Monoclinic Co3Cu7 from first principles

This crystal was derived from Co3Ni7 (C2/m) by replacing Ni by Cu.

Structure relaxed by PBEsol in the program VASP. Also run on that structure: OFR2 (VASP) and r2SCAN (VASP). Relaxed separately: the machine-learned potential PET-OMat-S.

Computing times, on virtual CPUs of a shared Intel Xeon server
Method | k-points | One run
PBEsol (VASP) | 9×9×6 | 3 min on 16 CPUs
OFR2 (VASP) | 9×9×6 | 10 min on 16 CPUs
r2SCAN (VASP) | 9×9×6 | 25 min on 16 CPUs
PET-OMat-S | n/a | under 1 s on 1 CPU
One run is the wall time to compute the 10-atom cell from scratch, at fixed geometry with those k-points, plus any analysis of its bands, orbitals and charges, which differs between methods.

OFR2 is an orbital-free form of r2SCAN, made for metals, which takes the density's Laplacian in place of the kinetic energy density. The density of states is a broadened average over interpolated bands, and can be 20% or more from the value at the Fermi level itself. The spins were started parallel, and another order may lie lower.

The crystal is monoclinic (C2/m). Its primitive cell in POSCAR format:
Co3Cu7
1.0
6.3706 -1.7669 -0.009
6.3706 1.7669 -0.009
-0.9214 0 4.9324
Co Cu
3 7
Direct
0 0 0
0.2055 0.2055 0.5859
0.7945 0.7945 0.4141
0 0 0.5
0.1988 0.1988 0.0917
0.8012 0.8012 0.9083
0.4014 0.4014 0.7063
0.5986 0.5986 0.2937
0.3991 0.3991 0.2047
0.6009 0.6009 0.7953

At 0 K, PET-OMat-S finds no imaginary vibration in a supercell of 80 atoms. In PBEsol it is unstable against its elements.

Property | Method and value
Formation energy (eV/atom) | PBEsol gives 0.167, PET-OMat-S gives 0.158
Spin moment per atom (μB) | PBEsol gives 0.43, OFR2 gives 0.47, r2SCAN gives 0.53
Volume per atom (Å³) | PBEsol gives 11.10, PET-OMat-S gives 11.59
Bulk modulus (GPa) | PET-OMat-S gives 152
Density of states at E_F (states/eV per atom) | PBEsol gives 1.02, OFR2 gives 0.77, r2SCAN gives 0.55

It has no band gap in PBEsol, and the states at the Fermi level are mainly Co d and Cu d.